YIn2AlN4 (P4/mmm)

YIn2AlN4 was derived from ScIn2AlN4 (P4/mmm; itself made from ScN by substitution) by replacing Sc by Y.

Method
The geometry is from r2SCAN (VASP, 520 eV cutoff) under symmetry constraints. Single-point runs followed with the hybrid HSE06 (VASP). Values from PBEsol (VASP) follow a separate relaxation.

Computing times, on virtual CPUs of a shared Intel Xeon server
Method | k-points | One run
r2SCAN (VASP) | 8×8×8 | not given
r2SCAN (GPAW) | 8×8×8 | 6.5 min on 8 CPUs
PBEsol (VASP) | 8×8×8 | not given
SCAN (VASP) | 8×8×8 | not given
r2SCAN0 (VASP) | 5×5×5 | not given
HSE06 (VASP) | 8×8×8 | not given
RPA@r2SCAN (VASP) | n/a | not given
One run is the wall time to compute the 8-atom cell from scratch, at fixed geometry with those k-points, plus any analysis of its bands, orbitals and charges, which differs between methods. HSE06 (VASP) takes its exact exchange from every second k-point along each axis. The RPA's time for a cell covers about twenty starts of its program, on the primitive cell and several k-meshes, which count as one run.

A machine-learned potential finds that this structure, once disturbed, distorts and gains at least 282 meV per atom.

Structure
data_YIn2AlN4
_symmetry_space_group_name_H-M 'P4/mmm'
_symmetry_Int_Tables_number 123
_cell_length_a 4.621
_cell_length_b 4.621
_cell_length_c 4.638
_cell_angle_alpha 90
_cell_angle_beta 90
_cell_angle_gamma 90
loop_
_atom_site_label
_atom_site_fract_x
_atom_site_fract_y
_atom_site_fract_z
N1 0 0.5 0.5
N2 0.5 0.5 0
N3 0 0 0
Al1 0 0 0.5
Y1 0.5 0.5 0.5
In1 0 0.5 0

Properties
Property | r2SCAN | HSE06 | PBEsol
Band gap (eV) | 0.66 | 1.09 | 0.24
Formation energy (eV/atom) | −0.587 | n/a | −0.509
Volume per atom (Å³) | 12.38 | n/a | 12.26
Bulk modulus (GPa) | n/a | n/a | 182
Harmonic-mean electron mass (m_e) | 0.102 | n/a | n/a

In r2SCAN the gap is indirect; the valence edge is mainly N p; the conduction edge is mainly N s and In s. r2SCAN0 typically makes a semiconductor's gap 0.7 eV too wide. The hybrid r2SCAN0 in the program VASP disagrees on the band gap, giving 2.11 eV.

Stability
At 0 K, the machine-learned potential SevenNet-l3i5 finds it unstable, with imaginary vibration at the zone centre (down to 362i cm⁻¹). The RPA's numerical error is about 5 meV per atom in a crystal with a clear gap and 15 in one without, or at times three times that, so it doesn't resolve smaller differences. In RPA@r2SCAN (VASP), at the r2SCAN geometry, this crystal's formation energy from the elements is −0.540 eV/atom.